Computed properties of BeCd2HgS4 (Amm2)

BeCd2HgS4 was derived from MgCd2HgTe4 (Amm2; itself made from HgTe by substitution) by replacing Te by S, then replacing Mg by Be.

Structure relaxed by PBE in the program VASP. Relaxed separately: the machine-learned potential SevenNet-0+D3(BJ).

Computing times, on virtual CPUs of a shared server
Method | k-points | One run
PBE (VASP) | 7×4×4 | 1.7 min on 1 CPU
SevenNet-0+D3(BJ) | n/a | under 1 s on 1 CPU
One run is the wall time to compute the 8-atom cell from scratch, at fixed geometry with those k-points, plus any analysis of its bands, orbitals and charges, which differs between methods.

Spin-orbit coupling is left out of the properties listed below, though the crystal holds Hg. The formation energy's elemental references include the S8 molecule.

The crystal is orthorhombic, Amm2 (No. 38), with a = 3.996 Å, b = 8.044 Å, c = 11.449 Å. Its sites are Be 2b (1/2, 0, 0.5016); Cd 4d (0, 0.244, 0.2494); S 4e (1/2, 0.283, 0.1106), 2a (0, 0, 0.8733), 2a (0, 0, 0.3973); Hg 2b (1/2, 0, 0.0078). Be has 4 S at 2.15 to 2.33 Å; Cd has 4 S at 2.50 to 2.59 Å; Hg has 4 S at 2.52 to 2.56 Å.

Band gap (eV): PBE gives 0.87
Formation energy (eV/atom): PBE gives −0.512, SevenNet-0+D3(BJ) gives −0.564
Volume per atom (Å³): PBE gives 23.00, SevenNet-0+D3(BJ) gives 22.11
Bulk modulus (GPa): SevenNet-0+D3(BJ) gives 57
Harmonic-mean electron mass (m_e): PBE gives 0.134
Harmonic-mean hole mass (m_e): PBE gives 0.33

In PBE the gap is direct; the valence edge is mainly S p; the conduction edge is mainly S s, Hg s and Cd s.

At 0 K, SevenNet-0+D3(BJ) finds no imaginary vibration in a supercell of 64 atoms.